Crystal record: Ga4PBiSb2 (I-4)

Ga4PBiSb2 was built from In4PAsSb2 (I-4; itself made from InAs by substitution) by replacing In by Ga, then replacing As by Bi.

How was it computed?
LDA: plane-wave DFT (VASP), gave the structure
PET-OMat-S: machine-learned potential, relaxed for itself

Computing times, on virtual CPUs of a shared server
Method | k-points | One run
LDA (VASP) | 6×6×6 | 2.9 min on 1 CPU
PET-OMat-S | n/a | under 1 s on 1 CPU
One run is the wall time to compute the 8-atom cell from scratch, at fixed geometry with those k-points, plus any analysis of its bands, orbitals and charges, which differs between methods.

The formation energy's elemental references include orthorhombic P.

What does the calculation predict?
Formation energy (eV/atom): LDA gives −0.114, PET-OMat-S gives −0.126
Volume per atom (Å³): LDA gives 26.14, PET-OMat-S gives 28.26
Bulk modulus (GPa): PET-OMat-S gives 46
Highest TO phonon at Γ (cm⁻¹): LDA gives 333, PET-OMat-S gives 306

It has no band gap in LDA.

What is known of its stability?
At 0 K, LDA finds no imaginary vibration at the zone centre.

Where are the atoms?
The crystal is tetragonal, I-4 (No. 82), with a = 5.936 Å, c = 11.869 Å. Its sites are P 2a (0, 0, 0); Bi 2c (0, 1/2, 1/4); Ga 8g (0.235, 0.225, 0.1164); Sb 2b (0, 0, 1/2), 2d (1/2, 0, 1/4).